Relaxed structures from a DFT study of C on In's site in InP (F-43m); neutral, C relaxed off the site

They can include metastable forms, forms that only their symmetry keeps from distorting, and reference structures, such as a clean host or a free molecule. Many lattices were held, and may come from another functional.

A supercell with the defect (1 C, 31 In and 32 P atoms, net moment 1 μB), relaxed in r2SCAN:
64
Lattice="0 11.8937 0 -11.8937 0 0 0 0 11.8937" pbc="T T T"
In -2.811 2.861 0.058
In -2.944 8.954 0.147
In -9.037 9.087 0.058
P -10.626 1.272 1.015
P -1.386 10.512 1.393
P -4.405 1.46 1.506
P -7.471 4.427 1.48
P -1.464 4.513 1.472
P -4.495 7.403 1.513
P -10.438 7.492 1.506
P -7.385 10.434 1.472
In -0.05 2.861 2.819
In -9.037 11.848 2.818
In -5.943 2.947 2.953
In -2.999 5.927 3.006
In -8.951 5.955 2.952
In -5.971 8.899 3.007
In -0.14 8.954 2.951
In -2.943 11.758 2.951
P -7.493 1.448 4.372
P -1.499 1.46 4.413
P -10.45 4.405 4.372
P -10.438 10.399 4.413
P -4.473 4.424 4.481
P -7.475 7.425 4.481
P -1.505 7.403 4.502
P -4.495 10.393 4.502
In -11.866 0.032 5.907
In -8.895 3.003 5.88
In -5.97 0.015 5.977
In -2.945 2.947 5.951
In -11.884 5.928 5.977
In -5.945 5.953 5.952
In -2.999 8.899 5.978
In -8.952 8.953 5.951
P -10.372 1.526 7.381
P -7.426 4.472 7.434
P -1.464 10.434 7.392
P -4.365 1.447 7.5
P -1.472 4.427 7.478
P -4.474 7.424 7.482
P -10.451 7.534 7.5
P -7.471 10.426 7.478
In -8.934 0.084 8.942
In -11.814 2.964 8.942
In -5.871 3.003 8.903
In -8.895 6.026 8.903
In -2.945 5.954 8.958
In -5.944 8.953 8.958
In -0.05 9.087 9.045
In -2.811 11.848 9.044
P -7.373 1.526 10.379
P -10.372 4.525 10.379
P -1.499 7.492 10.445
P -4.406 10.399 10.445
P -4.364 4.405 10.459
P -7.493 7.534 10.458
P -1.008 1.271 10.634
P -10.626 10.89 10.634
C -11.46 0.438 11.468
In -8.933 2.964 11.822
In -5.9 0.032 11.874
In -5.97 5.928 11.892
In -11.866 5.998 11.873

A supercell with the defect (1 C, 107 In and 108 P atoms, net moment 1 μB), relaxed in r2SCAN:
216
Lattice="0 17.8406 0 -17.8406 0 0 0 0 17.8406" pbc="T T T"
In -5.923 0 0.004
In -2.966 8.934 0.003
In -5.953 11.889 0.01
In -0.001 11.919 0.004
In -8.908 14.876 0.004
In -2.805 2.827 0.059
In -2.938 14.904 0.148
In -15.015 15.036 0.06
P -16.581 1.26 1.012
P -1.373 16.468 1.376
P -4.414 1.44 1.507
P -10.395 1.493 1.484
P -13.417 4.425 1.465
P -7.412 4.45 1.485
P -1.468 4.486 1.47
P -16.349 7.446 1.484
P -10.425 7.417 1.48
P -4.452 7.432 1.48
P -13.391 10.43 1.485
P -7.448 10.394 1.487
P -1.489 10.424 1.491
P -16.402 13.427 1.507
P -10.409 13.39 1.48
P -4.483 13.359 1.516
P -13.355 16.374 1.47
P -7.418 16.353 1.491
In -0.057 2.827 2.807
In -15.015 17.784 2.807
In -0.144 14.905 2.94
In -2.937 17.697 2.939
In -8.908 0 2.967
In -11.919 2.953 2.958
In -5.913 2.956 2.956
In -14.888 5.922 2.958
In -8.924 5.931 2.962
In -2.972 5.952 2.975
In -11.91 8.918 2.962
In -5.958 8.904 2.972
In -0.001 8.934 2.967
In -14.886 11.929 2.957
In -8.938 11.883 2.973
In -2.996 11.879 2.999
In -5.963 14.846 2.999
In -11.89 14.87 2.975
P -13.492 1.447 4.341
P -16.395 4.349 4.341
P -1.505 1.44 4.417
P -10.423 4.442 4.444
P -13.4 7.419 4.444
P -16.402 16.338 4.417
P -7.418 1.486 4.451
P -4.452 4.457 4.454
P -7.444 7.416 4.462
P -1.478 7.433 4.454
P -16.355 10.423 4.451
P -10.426 10.398 4.462
P -4.476 10.379 4.478
P -13.385 13.391 4.454
P -7.463 13.366 4.479
P -1.513 13.359 4.486
P -4.482 16.329 4.485
P -10.409 16.364 4.454
In -11.953 0.009 5.883
In -0.001 0.001 5.926
In -14.885 2.957 5.897
In -8.92 2.965 5.933
In -2.954 2.957 5.915
In -17.833 5.889 5.883
In -11.899 5.943 5.932
In -5.945 5.934 5.948
In -14.877 8.922 5.933
In -8.927 8.915 5.946
In -11.908 11.898 5.948
In -14.886 14.888 5.916
In -2.969 8.904 5.961
In -5.957 11.885 5.96
In -0.007 11.89 5.955
In -2.996 14.846 5.966
In -8.938 14.873 5.961
In -5.952 17.835 5.955
P -16.356 1.486 7.418
P -10.428 1.472 7.397
P -4.449 1.487 7.421
P -13.396 4.446 7.4
P -7.432 4.446 7.434
P -1.483 4.451 7.414
P -16.371 7.414 7.398
P -10.415 7.427 7.431
P -4.459 7.417 7.447
P -13.396 10.41 7.434
P -7.444 10.398 7.447
P -16.355 13.393 7.421
P -10.426 13.383 7.447
P -13.391 16.36 7.414
P -7.447 16.358 7.45
P -1.489 16.353 7.421
P -1.485 10.395 7.45
P -4.476 13.367 7.466
In -14.867 0.008 8.907
In -8.933 0.009 8.935
In -2.965 0 8.911
In -17.834 2.976 8.906
In -11.886 2.977 8.893
In -5.931 2.965 8.922
In -8.913 5.946 8.915
In -2.96 5.931 8.927
In -14.865 5.956 8.893
In -17.833 8.909 8.935
In -11.896 8.929 8.915
In -5.944 8.915 8.93
In -14.877 11.91 8.922
In -8.927 11.898 8.929
In -2.97 11.883 8.941
In -11.911 14.882 8.927
In -5.959 14.873 8.941
In -0.001 14.877 8.911
P -13.368 1.492 10.388
P -7.395 1.471 10.43
P -1.482 1.494 10.397
P -4.442 4.441 10.425
P -16.35 4.474 10.388
P -10.397 4.456 10.399
P -13.386 7.445 10.399
P -7.429 7.427 10.417
P -1.478 7.417 10.427
P -16.371 10.447 10.43
P -10.415 10.413 10.417
P -4.46 10.398 10.428
P -13.401 13.399 10.425
P -7.444 13.382 10.428
P -1.478 13.391 10.412
P -16.348 16.36 10.397
P -10.424 16.364 10.427
P -4.452 16.365 10.412
In -17.82 0.022 11.873
In -11.913 0.015 11.915
In -14.837 3.004 11.855
In -8.89 2.977 11.888
In -2.956 2.953 11.922
In -17.827 5.929 11.915
In -5.93 5.943 11.901
In -11.876 5.966 11.877
In -8.913 8.929 11.898
In -2.96 8.918 11.913
In -14.866 8.952 11.889
In -11.9 11.912 11.901
In -5.945 11.897 11.91
In -14.888 14.886 11.922
In -8.924 14.882 11.914
In -2.972 14.87 11.893
In -5.881 0.009 11.956
In -17.833 11.961 11.956
P -16.323 1.519 13.335
P -10.386 1.492 13.37
P -7.398 4.446 13.398
P -1.463 4.425 13.419
P -13.361 4.481 13.363
P -10.398 7.445 13.388
P -4.442 7.419 13.403
P -16.35 7.456 13.371
P -13.397 10.444 13.399
P -7.432 10.41 13.398
P -1.483 10.43 13.394
P -10.423 13.399 13.402
P -4.452 13.391 13.388
P -13.416 16.379 13.419
P -7.412 16.359 13.394
P -1.467 16.374 13.358
P -4.339 1.447 13.495
P -16.395 13.503 13.495
In -11.854 3.005 14.839
In -14.837 5.988 14.839
In -8.905 0.007 14.869
In -14.885 0.073 14.887
In -17.768 2.957 14.886
In -5.895 2.956 14.888
In -2.957 5.921 14.891
In -8.891 5.955 14.867
In -17.835 8.937 14.869
In -5.932 8.921 14.879
In -11.887 8.951 14.867
In -14.886 11.946 14.888
In -8.921 11.91 14.879
In -2.954 11.929 14.888
In -11.92 14.885 14.891
In -5.913 14.888 14.889
In -0.057 15.036 15.017
In -2.806 17.784 15.017
P -13.333 1.519 16.325
P -16.323 4.508 16.325
P -7.416 1.485 16.358
P -4.34 4.349 16.398
P -10.386 4.473 16.352
P -7.396 7.414 16.373
P -1.483 7.446 16.351
P -13.369 7.456 16.352
P -16.357 10.425 16.359
P -10.428 10.446 16.373
P -4.45 10.423 16.357
P -7.419 13.393 16.357
P -1.505 13.427 16.405
P -13.493 13.502 16.398
P -4.415 16.337 16.405
P -10.395 16.359 16.35
P -1.01 1.26 16.583
P -16.581 16.831 16.583
C -17.412 0.429 17.414
In -11.871 0.021 17.822
In -14.885 2.957 17.77
In -8.904 2.975 17.836
In -11.914 5.928 17.828
In -5.881 5.889 17.835
In -17.82 5.97 17.822
In -14.867 8.937 17.837
In -8.933 8.909 17.835
In -11.953 11.961 17.836

A supercell with the defect (1 C, 31 In and 32 P atoms, net moment 1 μB), relaxed in HSE06 with r2SCAN's correction to the forces for the k-mesh:
64
Lattice="0 11.8446 0 -11.8446 0 0 0 0 11.8446" pbc="T T T"
In -2.803 2.852 0.061
In -2.931 8.918 0.144
In -8.998 9.046 0.06
P -10.58 1.269 1.017
P -1.382 10.468 1.388
P -4.389 1.454 1.501
P -7.439 4.411 1.472
P -1.457 4.494 1.465
P -4.475 7.374 1.506
P -10.396 7.46 1.501
P -7.355 10.391 1.464
In -0.052 2.852 2.81
In -8.996 11.797 2.81
In -5.92 2.937 2.94
In -8.912 5.93 2.94
In -0.141 8.918 2.938
In -2.932 11.709 2.938
In -2.985 5.904 2.993
In -5.945 8.863 2.992
P -7.461 1.443 4.356
P -1.493 1.453 4.395
P -10.405 4.388 4.355
P -10.396 10.356 4.395
P -4.454 4.407 4.462
P -7.443 7.396 4.462
P -1.498 7.372 4.483
P -4.476 10.35 4.483
In -11.816 0.033 5.881
In -2.932 2.935 5.927
In -8.859 2.99 5.858
In -5.92 5.929 5.927
In -8.914 8.918 5.927
In -5.944 0.014 5.952
In -11.833 5.904 5.952
In -2.986 8.862 5.951
P -10.331 1.519 7.351
P -1.464 4.409 7.446
P -7.394 4.453 7.403
P -4.455 7.395 7.449
P -7.441 10.386 7.447
P -1.457 10.391 7.361
P -4.347 1.443 7.469
P -10.405 7.501 7.469
In -8.898 0.085 8.905
In -11.766 2.951 8.906
In -5.848 2.99 8.868
In -2.933 5.929 8.918
In -8.857 6 8.867
In -5.922 8.917 8.919
In -0.052 9.047 9.004
In -2.801 11.796 9.004
P -7.344 1.52 10.338
P -10.33 4.506 10.337
P -4.346 4.388 10.414
P -7.461 7.501 10.414
P -1.493 7.46 10.401
P -4.389 10.356 10.401
P -1.01 1.268 10.589
P -10.58 10.84 10.588
C -11.42 0.428 11.429
In -5.875 0.033 11.823
In -8.897 2.953 11.773
In -5.942 5.906 11.843
In -11.816 5.974 11.823

A supercell with the defect (1 C, 31 In and 32 P atoms, net moment 1 μB), relaxed in PBEsol with r2SCAN's correction to the forces for the k-mesh:
64
Lattice="0 11.8636 0 -11.8636 0 0 0 0 11.8636" pbc="T T T"
In -2.802 2.847 0.055
In -2.927 8.942 0.141
In -9.022 9.066 0.054
P -10.608 1.26 1.012
P -1.348 10.52 1.354
P -4.396 1.457 1.505
P -7.452 4.416 1.478
P -1.46 4.501 1.468
P -4.476 7.392 1.505
P -10.412 7.472 1.505
P -7.368 10.408 1.467
In -0.047 2.848 2.81
In -9.019 11.821 2.81
In -5.931 2.94 2.95
In -8.929 5.938 2.949
In -0.137 8.941 2.934
In -2.928 11.731 2.933
In -2.99 5.914 2.997
In -5.956 8.878 2.996
P -7.477 1.439 4.362
P -1.498 1.455 4.402
P -10.428 4.391 4.361
P -10.412 10.37 4.402
P -4.461 4.414 4.469
P -7.454 7.407 4.469
P -1.498 7.391 4.484
P -4.477 10.369 4.483
In -11.836 0.032 5.892
In -2.941 2.938 5.938
In -8.872 2.996 5.865
In -5.929 5.939 5.936
In -8.93 8.927 5.938
In -5.953 0.016 5.961
In -11.851 5.914 5.961
In -2.99 8.878 5.961
P -10.347 1.522 7.364
P -7.407 4.46 7.416
P -1.46 10.407 7.373
P -4.354 1.439 7.484
P -1.471 4.415 7.46
P -4.463 7.407 7.462
P -10.428 7.513 7.484
P -7.453 10.398 7.459
In -8.914 0.083 8.922
In -11.787 2.953 8.923
In -5.855 2.997 8.88
In -2.941 5.938 8.936
In -8.871 6.011 8.88
In -5.933 8.928 8.937
In -0.046 9.066 9.026
In -2.801 11.821 9.027
P -7.356 1.522 10.354
P -4.353 4.391 10.436
P -10.346 4.512 10.354
P -7.477 7.514 10.437
P -1.496 7.472 10.419
P -4.396 10.371 10.418
P -1.005 1.259 10.617
P -10.608 10.864 10.615
C -11.451 0.417 11.459
In -5.885 0.032 11.844
In -8.914 2.954 11.794
In -11.836 5.982 11.844
In -5.951 5.915 11.859
